Relaxed structures: KLaNb2O6

Biaxial strain was applied to KLaNb2O6 in the (100) plane. Positive strain is tensile. The atoms and the rest of the lattice relaxed, so that the only stress is the imposed one.

KLaNb2O6 (P4/mmm), -1% biaxial strain in the (100) plane, relaxed in PBE (VASP):
{"group": "Pmmm", "cell": {"a": 4.03, "b": 4.095, "c": 7.962}, "sites": [["K", "1c", 0, 0, 0.5], ["La", "1a", 0, 0, 0], ["Nb", "2t", 0.5, 0.5, 0.2512], ["O", "1f", 0.5, 0.5, 0], ["O", "1h", 0.5, 0.5, 0.5], ["O", "2r", 0, 0.5, 0.2314], ["O", "2s", 0.5, 0, 0.23]]}

KLaNb2O6 (P4/mmm), -0.5% biaxial strain in the (100) plane, relaxed in PBE (VASP):
{"group": "Pmmm", "cell": {"a": 4.05, "b": 4.083, "c": 8.002}, "sites": [["K", "1c", 0, 0, 0.5], ["La", "1a", 0, 0, 0], ["Nb", "2t", 0.5, 0.5, 0.2512], ["O", "1f", 0.5, 0.5, 0], ["O", "1h", 0.5, 0.5, 0.5], ["O", "2r", 0, 0.5, 0.231], ["O", "2s", 0.5, 0, 0.2302]]}

KLaNb2O6 (P4/mmm), +0.5% biaxial strain in the (100) plane, relaxed in PBE (VASP):
{"group": "Pmmm", "cell": {"a": 4.058, "b": 4.091, "c": 8.082}, "sites": [["K", "1c", 0, 0, 0.5], ["La", "1a", 0, 0, 0], ["Nb", "2t", 0.5, 0.5, 0.2512], ["O", "1f", 0.5, 0.5, 0], ["O", "1h", 0.5, 0.5, 0.5], ["O", "2r", 0, 0.5, 0.2308], ["O", "2s", 0.5, 0, 0.2299]]}

KLaNb2O6 (P4/mmm), +1% biaxial strain in the (100) plane, relaxed in PBE (VASP):
{"group": "Pmmm", "cell": {"a": 4.046, "b": 4.111, "c": 8.122}, "sites": [["K", "1c", 0, 0, 0.5], ["La", "1a", 0, 0, 0], ["Nb", "2t", 0.5, 0.5, 0.2512], ["O", "1f", 0.5, 0.5, 0], ["O", "1h", 0.5, 0.5, 0.5], ["O", "2r", 0, 0.5, 0.2311], ["O", "2s", 0.5, 0, 0.2294]]}

KLaNb2O6 (P4/mmm), +1% biaxial strain in the (100) plane, other dimensions held, relaxed in PBE (VASP):
{"group": "Pmmm", "cell": {"a": 4.07, "b": 4.111, "c": 8.122}, "sites": [["K", "1c", 0, 0, 0.5], ["La", "1a", 0, 0, 0], ["Nb", "2t", 0.5, 0.5, 0.251], ["O", "1f", 0.5, 0.5, 0], ["O", "1h", 0.5, 0.5, 0.5], ["O", "2r", 0, 0.5, 0.2305], ["O", "2s", 0.5, 0, 0.2294]]}
